Relaxed structures: BaCuSn2

In BaCuSn2, every Sn atom was replaced by Si or Pb. Each began in the structure of BaCuSn2, and the atoms and the lattice relaxed within its symmetry.

BaCuSn2 (Cmcm), relaxed in PBEsol (our DFT code):
{"group": "Cmcm", "cell": {"a": 4.735, "b": 19.234, "c": 4.624}, "sites": [["Ba", "4c", 0, 0.109, 0.75], ["Cu", "4c", 0, 0.3209, 0.75], ["Sn", "4c", 0, 0.2501, 0.25], ["Sn", "4c", 0, 0.4567, 0.75]]}

BaCuSn2 (Cmcm), relaxed in GAM (VASP):
{"group": "Cmcm", "cell": {"a": 4.818, "b": 20.387, "c": 4.782}, "sites": [["Ba", "4c", 0, 0.1132, 0.75], ["Cu", "4c", 0, 0.3263, 0.75], ["Sn", "4c", 0, 0.2502, 0.25], ["Sn", "4c", 0, 0.4589, 0.75]]}

BaCuSn2 (Cmcm), relaxed in HSE06 (our DFT code):
{"group": "Cmcm", "cell": {"a": 4.801, "b": 19.824, "c": 4.633}, "sites": [["Ba", "4c", 0, 0.1086, 0.25], ["Cu", "4c", 0, 0.3234, 0.25], ["Sn", "4c", 0, 0.2498, 0.75], ["Sn", "4c", 0, 0.4582, 0.25]]}

BaCuSn2 (Cmcm), relaxed in vdW-DF-cx (SIESTA):
{"group": "Cmcm", "cell": {"a": 4.778, "b": 19.364, "c": 4.675}, "sites": [["Ba", "4c", 0, 0.1095, 0.75], ["Cu", "4c", 0, 0.321, 0.75], ["Sn", "4c", 0, 0.2501, 0.25], ["Sn", "4c", 0, 0.4565, 0.75]]}

BaCuSi2 (Cmcm), relaxed in GAM (VASP):
{"group": "Cmcm", "cell": {"a": 4.445, "b": 18.191, "c": 4.088}, "sites": [["Ba", "4c", 0, 0.1113, 0.75], ["Cu", "4c", 0, 0.3212, 0.75], ["Si", "4c", 0, 0.2501, 0.25], ["Si", "4c", 0, 0.4659, 0.75]]}

BaCuSi2 (Cmcm), relaxed in HSE06 (our DFT code):
{"group": "Cmcm", "cell": {"a": 4.536, "b": 18.355, "c": 4.105}, "sites": [["Ba", "4c", 0, 0.1081, 0.75], ["Cu", "4c", 0, 0.3211, 0.75], ["Si", "4c", 0, 0.2495, 0.25], ["Si", "4c", 0, 0.4641, 0.75]]}

BaCuSi2 (Cmcm), relaxed in vdW-DF-cx (SIESTA):
{"group": "Cmcm", "cell": {"a": 4.543, "b": 17.716, "c": 4.181}, "sites": [["Ba", "4c", 0, 0.1085, 0.75], ["Cu", "4c", 0, 0.3207, 0.75], ["Si", "4c", 0, 0.2502, 0.25], ["Si", "4c", 0, 0.4625, 0.75]]}

BaCuPb2 (Cmcm), relaxed in GAM (VASP):
{"group": "Cmcm", "cell": {"a": 4.99, "b": 20.809, "c": 5.127}, "sites": [["Ba", "4c", 0, 0.1116, 0.75], ["Cu", "4c", 0, 0.3238, 0.75], ["Pb", "4c", 0, 0.2511, 0.25], ["Pb", "4c", 0, 0.4566, 0.75]]}

BaCuPb2 (Cmcm), relaxed in r2SCAN (our DFT code):
{"group": "Cmcm", "cell": {"a": 4.954, "b": 19.754, "c": 4.841}, "sites": [["Ba", "4c", 0, 0.1075, 0.75], ["Cu", "4c", 0, 0.3189, 0.75], ["Pb", "4c", 0, 0.2508, 0.25], ["Pb", "4c", 0, 0.4547, 0.75]]}

BaCuPb2 (Cmcm), relaxed in HSE06 (our DFT code):
{"group": "Cmcm", "cell": {"a": 4.951, "b": 20.094, "c": 4.807}, "sites": [["Ba", "4c", 0, 0.1076, 0.75], ["Cu", "4c", 0, 0.3213, 0.75], ["Pb", "4c", 0, 0.249, 0.25], ["Pb", "4c", 0, 0.4559, 0.75]]}

BaCuPb2 (Cmcm), relaxed in vdW-DF-cx (SIESTA):
{"group": "Cmcm", "cell": {"a": 4.887, "b": 19.618, "c": 4.874}, "sites": [["Ba", "4c", 0, 0.1089, 0.25], ["Cu", "4c", 0, 0.3193, 0.25], ["Pb", "4c", 0, 0.2508, 0.75], ["Pb", "4c", 0, 0.4546, 0.25]]}

BaCuPb2 (Cmcm), held on the lattice of BaCuSn2, relaxed in PBEsol (our DFT code):
{"group": "Cmcm", "cell": {"a": 4.735, "b": 19.234, "c": 4.624}, "sites": [["Ba", "4c", 0, 0.108, 0.75], ["Cu", "4c", 0, 0.3209, 0.75], ["Pb", "4c", 0, 0.2501, 0.25], ["Pb", "4c", 0, 0.4548, 0.75]]}

BaCuPb2 (Cmcm), held on the lattice of BaCuSn2, relaxed in GAM (VASP):
{"group": "Cmcm", "cell": {"a": 4.817, "b": 20.391, "c": 4.781}, "sites": [["Ba", "4c", 0, 0.1105, 0.75], ["Cu", "4c", 0, 0.3258, 0.75], ["Pb", "4c", 0, 0.2503, 0.25], ["Pb", "4c", 0, 0.4564, 0.75]]}

BaCuPb2 (Cmcm), held on the lattice of BaCuSn2, relaxed in r2SCAN (our DFT code):
{"group": "Cmcm", "cell": {"a": 4.822, "b": 19.512, "c": 4.653}, "sites": [["Ba", "4c", 0, 0.1075, 0.25], ["Cu", "4c", 0, 0.3208, 0.25], ["Pb", "4c", 0, 0.2502, 0.75], ["Pb", "4c", 0, 0.4548, 0.25]]}

BaCuPb2 (Cmcm), held on the lattice of BaCuSn2, relaxed in HSE06 (our DFT code):
{"group": "Cmcm", "cell": {"a": 4.803, "b": 19.822, "c": 4.632}, "sites": [["Ba", "4c", 0, 0.1075, 0.75], ["Cu", "4c", 0, 0.3232, 0.75], ["Pb", "4c", 0, 0.249, 0.25], ["Pb", "4c", 0, 0.4559, 0.75]]}

BaCuPb2 (Cmcm), held on the lattice of BaCuSn2, relaxed in vdW-DF-cx (SIESTA):
{"group": "Cmcm", "cell": {"a": 4.778, "b": 19.363, "c": 4.674}, "sites": [["Ba", "4c", 0, 0.1085, 0.75], ["Cu", "4c", 0, 0.3211, 0.75], ["Pb", "4c", 0, 0.25, 0.25], ["Pb", "4c", 0, 0.4547, 0.75]]}
